Computed properties of ScCd2 (P6/mmm)

ScCd2 was modelled from YCd2 (P-3m1) by replacing Y by Sc.

How was it computed?
We optimised the atoms and lattice with plane-wave PBEsol in our DFT code, keeping the symmetry. For comparison we relaxed it with the machine-learned potential PET-OMAD-S.

Computing times, on virtual CPUs of a shared Intel Xeon server
Method | k-points | One run
PBEsol (our DFT code) | 9×9×11 | 24 s on 1 CPU
r2SCAN (our DFT code) | 9×9×11 | 33 s on 1 CPU
HSE06 (our DFT code) | 7×7×9 | 62 s on 2 CPUs
RPA@r2SCAN (VASP) | n/a | not given
PET-OMAD-S | n/a | under 1 s on 1 CPU
One run is the wall time to compute the 3-atom cell from scratch, at fixed geometry with those k-points, plus any analysis of its bands, orbitals and charges, which differs between methods. The RPA's time for a cell covers about twenty starts of its program, on the primitive cell and several k-meshes, which count as one run.

The plasma energy is the unscreened one, from the bands' slopes on the Fermi surface, which was sampled on a fine grid of its own, and not on the k-mesh. It is not the plasmon's energy, which is shifted by transitions between bands. Among metals that have been measured, Drude fits to optical data mostly come within 10% of such values for simple and noble metals. They are up to about 40% lower for transition metals and their compounds, and lower still for strongly correlated ones. The mean over directions is a root mean square, and can be far from the value in any one direction: here the values in the basal plane and along c differ by a factor of up to 1.6. The resistivity is only the part that phonons cause in a perfect, ordered crystal, by the Boltzmann equation with harmonic phonons and no thermal expansion. In tests, half of 74 compounds measured 1.1 to 2 times r2SCAN's value, or 1.2 to 2.1 times PBEsol's, in part from their defects. A quarter measured more, carbides often several times as much, and a few about a third less than was computed. The mean over directions is the inverse of the mean conductivity, and is near a polycrystal's value.

What does the calculation predict?
Property | PBEsol | PET-OMAD-S
Formation energy (eV/atom) | −0.281 | −0.293
Volume per atom (Å³) | 20.85 | 20.89
Resistivity from phonons at 300 K (mean over directions), in μΩ cm | 17.6 | n/a
Drude plasma energy (mean over directions), in eV | 5.26 | n/a

It has no band gap in PBEsol, and the states at the Fermi level are mainly Sc d. It has none in HSE06 either. BEEF-vdW in the program VASP disagrees on the volume per atom, giving 22.67 Å³.

What is known of its stability?
At 0 K, PBEsol finds no imaginary vibration in a supercell of 108 atoms, though r2SCAN in our DFT code finds an imaginary vibration in a supercell of 108 atoms, which may only come from too few k-points. The RPA's numerical error is about 5 meV per atom in a crystal with a clear gap and 15 in one without, or at times three times that, so it doesn't resolve smaller differences. In RPA@r2SCAN (VASP), at the PBEsol geometry and so with some strain energy, this crystal's formation energy from the elements is −0.249 eV/atom.

Where are the atoms?
{"space_group": "P6/mmm (No. 191)", "abc_angstrom": [4.775, 4.775, 3.168], "angles": [90, 90, 120], "sites": [["Sc", "1a", 0, 0, 0], ["Cd", "2d", 0.3333, 0.6667, 0.5]]}